Relaxed structures: Y2PdCu3Ga4

In Y2PdCu3Ga4, one Ga atom in 12 (site 3 of 3) was replaced by Si or Zn. All runs used one cell of 30 atoms, in which the atoms and the lattice relaxed.

Y2PdCu3Ga4 (C222), relaxed in r2SCAN:
{"group": "C222", "cell": {"a": 5.797, "b": 5.814, "c": 10.173}, "sites": [["Cu", "2b", 0, 0.5, 0], ["Cu", "4k", 0.25, 0.25, 0.6318], ["Ga", "2c", 0, 0.5, 0.5], ["Ga", "2d", 0, 0, 0.5], ["Ga", "4k", 0.25, 0.25, 0.8646], ["Pd", "2a", 0, 0, 0], ["Y", "4k", 0.25, 0.25, 0.2534]]}

Y2PdCu3Ga4 (C222), relaxed in PBEsol:
{"group": "C222", "cell": {"a": 5.747, "b": 5.765, "c": 10.14}, "sites": [["Cu", "2b", 0, 0.5, 0], ["Cu", "4k", 0.25, 0.25, 0.6321], ["Ga", "2c", 0, 0.5, 0.5], ["Ga", "2d", 0, 0, 0.5], ["Ga", "4k", 0.25, 0.25, 0.8635], ["Pd", "2a", 0, 0, 0], ["Y", "4k", 0.25, 0.25, 0.2533]]}

Y2PdCu3Ga4 (C222), relaxed in HSE06:
{"group": "C222", "cell": {"a": 5.834, "b": 5.847, "c": 10.245}, "sites": [["Cu", "2b", 0, 0.5, 0], ["Cu", "4k", 0.25, 0.25, 0.6331], ["Ga", "2c", 0, 0.5, 0.5], ["Ga", "2d", 0, 0, 0.5], ["Ga", "4k", 0.25, 0.25, 0.8664], ["Pd", "2a", 0, 0, 0], ["Y", "4k", 0.25, 0.25, 0.2522]]}

Y2PdCu3Ga4 (C222), relaxed in HISS:
{"group": "C222", "cell": {"a": 5.82, "b": 5.832, "c": 10.218}, "sites": [["Cu", "2b", 0, 0.5, 0], ["Cu", "4k", 0.25, 0.25, 0.633], ["Ga", "2c", 0, 0.5, 0.5], ["Ga", "2d", 0, 0, 0.5], ["Ga", "4k", 0.25, 0.25, 0.8668], ["Pd", "2a", 0, 0, 0], ["Y", "4k", 0.25, 0.25, 0.2527]]}

Si substituting for Ga (site 3 of 3) in Y2PdCu3Ga4 (C222), 1 in 12, relaxed in r2SCAN:
30
Lattice="4.1003 4.0967 0 -8.2126 4.1087 0 0 0 10.1182" pbc="T T T"
Pd -4.108 4.105 0.011
Cu -2.058 6.153 0.003
Ga -6.176 4.107 1.361
Ga -2.041 4.102 1.361
Ga 2.048 4.099 1.358
Y -4.101 2.051 2.553
Y -0.002 2.05 2.561
Y -4.116 6.158 2.553
Cu -6.162 4.107 3.729
Cu -2.054 4.103 3.729
Cu 2.048 4.099 3.723
Ga -0.003 0.013 5.069
Ga -2.042 2.05 5.069
Ga 2.038 2.051 5.069
Ga -4.108 4.105 5.066
Ga -0.001 4.088 5.069
Ga -2.058 6.153 5.071
Cu 0 6.147 6.397
Cu -4.116 6.159 6.397
Cu -0.002 2.05 6.458
Y -6.175 4.123 7.572
Y -2.042 4.086 7.572
Y 2.048 4.099 7.579
Si -0.002 2.05 8.747
Ga -0.01 6.149 8.762
Ga -4.106 6.157 8.762
Pd -0.011 0.061 10.071
Cu 2.007 2.048 10.074
Cu -2.011 2.053 10.074
Pd 0.007 4.04 10.071

Si substituting for Ga (site 3 of 3) in Y2PdCu3Ga4 (C222), 1 in 12, relaxed in PBEsol:
30
Lattice="4.064 4.0587 0 -8.1439 4.0747 0 0 0 10.0945" pbc="T T T"
Pd -4.075 4.069 0.012
Cu -2.043 6.099 0.005
Ga -6.125 4.075 1.37
Ga -2.024 4.064 1.37
Ga 2.029 4.061 1.363
Y -4.068 2.036 2.549
Y -4.081 6.103 2.549
Y -0.003 2.032 2.553
Cu -6.112 4.073 3.718
Cu -2.037 4.066 3.718
Cu 2.029 4.061 3.709
Ga -0.004 0.014 5.058
Ga -2.024 2.031 5.058
Ga 2.019 2.033 5.058
Ga -4.075 4.069 5.054
Ga -0.001 4.05 5.058
Ga -2.043 6.099 5.059
Cu -0.003 2.032 6.448
Cu -4.083 6.106 6.382
Cu -0.002 6.092 6.382
Y -2.026 4.048 7.553
Y -6.123 4.09 7.553
Y 2.029 4.061 7.565
Si -0.003 2.032 8.723
Ga -4.069 6.1 8.726
Ga -0.016 6.097 8.726
Pd -0.009 0.055 10.046
Cu -2.001 2.036 10.049
Cu 1.996 2.028 10.049
Pd 0.004 4.009 10.046

Si substituting for Ga (site 3 of 3) in Y2PdCu3Ga4 (C222), 1 in 12, relaxed in HSE06:
30
Lattice="4.1246 4.1174 0 -8.2581 4.1263 0 0 0 10.1967" pbc="T T T"
Pd -4.131 4.123 0.016
Cu -2.068 6.182 0.008
Ga -6.215 4.127 1.351
Ga -2.046 4.12 1.351
Ga 2.061 4.119 1.351
Y -0.001 2.06 2.573
Y -4.138 6.19 2.555
Y 0.002 6.175 2.555
Cu -6.194 4.123 3.741
Cu -2.067 4.124 3.741
Cu 2.061 4.119 3.738
Ga -0.002 0.008 5.108
Ga -2.058 2.061 5.109
Ga 2.055 2.06 5.109
Ga -4.131 4.123 5.109
Ga -0.001 4.113 5.108
Ga -2.068 6.182 5.116
Cu -4.124 2.06 6.469
Cu -0.001 2.06 6.51
Cu -4.137 6.187 6.469
Y -6.214 4.148 7.649
Y -2.047 4.099 7.649
Y 2.061 4.119 7.651
Si -0.001 2.06 8.815
Ga -4.122 6.187 8.857
Ga -0.014 6.177 8.857
Pd -0.018 0.076 10.143
Cu -2.018 2.063 10.147
Cu 2.015 2.058 10.147
Pd 0.015 4.045 10.143

Zn substituting for Ga (site 3 of 3) in Y2PdCu3Ga4 (C222), 1 in 12, relaxed in r2SCAN:
30
Lattice="4.0805 4.0863 0 -8.1791 4.1044 0 0 0 10.2386" pbc="T T T"
Pd -0.02 0.019 0.011
Cu -2.033 2.036 0.016
Cu 2.027 2.057 0.016
Pd 0.013 4.073 0.011
Ga -6.138 4.101 1.38
Ga -2.047 4.096 1.38
Ga 2.037 4.089 1.428
Y -0.003 2.046 2.626
Y -4.091 6.143 2.588
Y -0.013 6.14 2.588
Cu -6.129 4.096 3.75
Cu -2.056 4.1 3.75
Cu 2.037 4.089 3.793
Ga -2.061 2.065 5.116
Ga -4.093 4.098 5.121
Ga -0.021 4.107 5.116
Ga -6.125 6.132 5.116
Ga -2.052 6.142 5.116
Ga -4.083 8.176 5.116
Cu -0.003 2.046 6.442
Cu -4.093 2.056 6.486
Cu -4.092 6.14 6.486
Y -6.136 4.097 7.648
Y -2.049 4.1 7.648
Y 2.037 4.089 7.601
Zn -0.003 2.046 8.811
Ga 0.009 6.121 8.859
Ga -4.114 6.162 8.859
Pd -4.093 4.098 10.231
Cu -2.052 6.142 10.23

Zn substituting for Ga (site 3 of 3) in Y2PdCu3Ga4 (C222), 1 in 12, relaxed in PBEsol:
30
Lattice="4.0419 4.0504 0 -8.1013 4.0678 0 0 0 10.2159" pbc="T T T"
Pd -0.018 0.019 0.01
Cu -2.012 2.018 0.015
Cu 2.006 2.038 0.015
Pd 0.012 4.037 0.01
Ga -6.08 4.067 1.391
Ga -2.028 4.057 1.391
Ga 2.018 4.053 1.435
Y -0.003 2.028 2.621
Y -4.052 6.089 2.583
Y -0.013 6.086 2.583
Cu -6.07 4.06 3.741
Cu -2.037 4.064 3.741
Cu 2.018 4.053 3.778
Ga -2.04 2.044 5.103
Ga -4.054 4.062 5.111
Ga -0.019 4.069 5.104
Ga -6.067 6.08 5.103
Ga -2.033 6.087 5.105
Ga -4.046 8.105 5.104
Cu -0.003 2.028 6.43
Cu -4.054 2.037 6.475
Cu -4.053 6.087 6.475
Y -6.079 4.064 7.63
Y -2.029 4.06 7.63
Y 2.018 4.053 7.589
Zn -0.003 2.028 8.778
Ga -4.072 6.108 8.827
Ga 0.007 6.066 8.827
Pd -4.054 4.062 10.207
Cu -2.033 6.087 10.211

Zn substituting for Ga (site 3 of 3) in Y2PdCu3Ga4 (C222), 1 in 12, relaxed in HSE06:
30
Lattice="4.1007 4.1125 0 -8.2126 4.1238 0 0 0 10.3383" pbc="T T T"
Pd -0.029 0.019 0.019
Cu -2.048 2.042 0.03
Cu 2.044 2.074 0.03
Pd 0.025 4.097 0.019
Ga -6.159 4.115 1.374
Ga -2.058 4.125 1.374
Ga 2.048 4.114 1.45
Y -4.105 6.177 2.606
Y -0.01 6.176 2.606
Y -0.002 2.058 2.657
Cu -6.152 4.115 3.768
Cu -2.065 4.125 3.768
Cu 2.048 4.114 3.834
Ga -2.072 2.083 5.164
Ga -4.108 4.12 5.17
Ga -0.027 4.134 5.167
Ga -6.145 6.157 5.164
Ga -2.058 6.176 5.163
Ga -4.089 8.219 5.167
Cu -0.002 2.058 6.51
Cu -4.111 2.067 6.563
Cu -4.106 6.173 6.563
Y -6.154 4.111 7.726
Y -2.063 4.13 7.726
Y 2.048 4.114 7.656
Zn -0.002 2.058 8.907
Ga 0.018 6.148 8.958
Ga -4.134 6.205 8.958
Pd -4.108 4.12 10.32
Cu -2.058 6.176 10.321

Zn substituting for Ga (site 3 of 3) in Y2PdCu3Ga4 (C222), 1 in 12, relaxed in HISS:
30
Lattice="4.0901 4.1024 0 -8.192 4.1143 0 0 0 10.3146" pbc="T T T"
Pd -0.026 0.015 0.021
Cu -2.049 2.039 0.033
Cu 2.045 2.067 0.033
Pd 0.022 4.091 0.021
Ga -6.14 4.103 1.368
Ga -2.055 4.117 1.368
Ga 2.043 4.104 1.442
Y -4.096 6.163 2.607
Y -0.01 6.16 2.607
Y -0.002 2.053 2.653
Cu -6.136 4.106 3.761
Cu -2.06 4.115 3.761
Cu 2.043 4.104 3.826
Ga -2.065 2.079 5.152
Ga -4.098 4.11 5.157
Ga -0.027 4.123 5.155
Ga -6.131 6.142 5.152
Ga -2.053 6.162 5.151
Ga -4.079 8.2 5.155
Cu -4.1 2.062 6.544
Cu -0.002 2.053 6.497
Cu -4.096 6.159 6.544
Y 2.043 4.104 7.632
Y -6.138 4.1 7.701
Y -2.058 4.121 7.701
Zn -0.002 2.053 8.896
Ga 0.018 6.133 8.939
Ga -4.124 6.19 8.939
Pd -4.098 4.11 10.294
Cu -2.053 6.162 10.295
